Computed properties of Pt10CoNi (P2/m)

This crystal was modelled from Pt5Ni (Amm2) by replacing 50% of the Ni by Pd in an ordered pattern, then rearranging the Pd and Ni atoms into a pattern of space group Pm, then replacing Pd by Co.

We optimised the atoms and lattice with plane-wave r2SCAN in our DFT code, keeping the symmetry. For comparison we relaxed it with the hybrid HSE06 (our DFT code) and PBEsol (our DFT code).

Computing times, on virtual CPUs of a shared AMD EPYC server
Method | k-points | One run
r2SCAN (our DFT code) | 6×7×5 | 2.2 min on 4 CPUs
r2SCAN (VASP) | 6×7×5 | not given
PBEsol (our DFT code) | 6×7×5 | 96 s on 2 CPUs
r2SCAN+rVV10 (our DFT code) | 6×7×5 | 2.9 min on 2 CPUs
mBEEF (VASP) | 6×7×5 | not given
HSE06 (our DFT code) | 6×7×5 | 2.7 min on 16 CPUs
PBEsol+DMFT (w2dynamics) | 8×6×6 | not given
One run is the wall time to compute the 12-atom cell from scratch, at fixed geometry with those k-points, plus any analysis of its bands, orbitals and charges, which differs between methods. DMFT's k-points and times are for primitive cells, which can have fewer atoms, and one run covers its bands and all the iterations of its loop.

A machine-learned potential finds that this structure, once disturbed, distorts and gains at least 63 meV per atom. r2SCAN tends to overstate a metal's moments. HSE06 tends to make a metal's bands too wide and its moments too large, so a GGA is often nearer to measurement. The density of states is a broadened average over interpolated bands, and can be 20% or more from the value at the Fermi level itself. Bulk Pt10CoNi was computed with parallel spins. At its relaxed geometry under PBEsol, the lower of two antiparallel starts ends about 30 meV per magnetic atom lower, so the moment, gap and stability given are not the ground state's. That test may not hold for r2SCAN, which finds much larger moments.

Monoclinic, P2/m (No. 10), with a = 5.416 Å, b = 4.703 Å, c = 7.190 Å, β = 100.8°
Co 1a (0, 0, 0)
Ni 1d (1/2, 0, 0)
Pt 2m (0.330, 0, 0.319), 2m (0.172, 0, 0.683), 2n (0.082, 1/2, 0.331), 2n (0.583, 1/2, 0.331), 2n (0.252, 1/2, 0.000)

Formation energy (eV/atom): r2SCAN gives −0.018, HSE06 gives −0.172, PBEsol gives 0.043
Spin moment per atom (μB): r2SCAN gives 0.44, HSE06 gives 0.52, PBEsol gives 0.31
Volume per atom (Å³): r2SCAN gives 14.99, HSE06 gives 15.01, PBEsol gives 14.61
Density of states within 0.4 eV of E_F (states/eV per atom): r2SCAN gives 0.89, HSE06 gives 0.52, PBEsol gives 1.22

It has no band gap in r2SCAN, and the states at the Fermi level are mainly Pt d. It has none in HSE06 either. Dynamical mean-field theory (PBEsol+DMFT in w2dynamics; U = 7.3 eV and J = 0.88 eV on Co d; U = 8.5 eV and J = 0.93 eV on Ni d) describes the paramagnet at 600 K. Such results depend on U and J. The paramagnet is a metal whose quasiparticles are damped, so its mass enhancement is rough. It has a mass enhancement of 3.2 and unscreened d moments of up to 1.9 μB.

At 0 K, the machine-learned potential PET-OMat-S finds it unstable, with imaginary vibration at the zone centre (down to 29i cm⁻¹).